Relaxed structures: LaAlO3

In LaAlO3, one La atom in 8 was replaced by Sr or Hf. All runs used one cell of 40 atoms, in which the atoms and the lattice relaxed.

Sr substituting for La in LaAlO3 (R-3c), 1 in 8, relaxed in PBEsol (VASP):
{"group": "R32", "cell": {"a": 10.705, "c": 13.041}, "sites": [["Al", "6c", 0, 0, 0.2492], ["Al", "18f", 0.0011, 0.5006, 0.7497], ["La", "3b", 0, 0, 0.5], ["La", "9d", 0, 0.4989, 0], ["La", "9e", 0, 0.4999, 0.5], ["O", "9d", 0, 0.2399, 0], ["O", "9d", 0, 0.7329, 0], ["O", "9e", 0, 0.2648, 0.5], ["O", "9e", 0, 0.7661, 0.5], ["O", "18f", 0.0683, 0.1661, 0.6662], ["O", "18f", 0.0687, 0.8997, 0.1691], ["Sr", "3a", 0, 0, 0]]}

Hf substituting for La in LaAlO3 (R-3c), 1 in 8, relaxed in PBEsol (VASP):
{"group": "R3", "cell": {"a": 10.664, "c": 13.058}, "sites": [["Al", "3a", 0, 0, 0.4999], ["Al", "3a", 0, 0, 0.996], ["Al", "9b", 0.0051, 0.5034, 0.001], ["Al", "9b", 0.1672, 0.8315, 0.8347], ["Hf", "3a", 0, 0, 0.217], ["La", "3a", 0, 0, 0.7486], ["La", "9b", 0.0037, 0.5051, 0.2506], ["La", "9b", 0.1693, 0.828, 0.0834], ["O", "9b", 0.0008, 0.7666, 0.7517], ["O", "9b", 0.0021, 0.208, 0.2483], ["O", "9b", 0.0033, 0.2737, 0.7487], ["O", "9b", 0.0617, 0.1693, 0.9185], ["O", "9b", 0.0628, 0.6683, 0.9193], ["O", "9b", 0.0697, 0.9, 0.4231], ["O", "9b", 0.1564, 0.1014, 0.0909], ["O", "9b", 0.1689, 0.0673, 0.586]]}
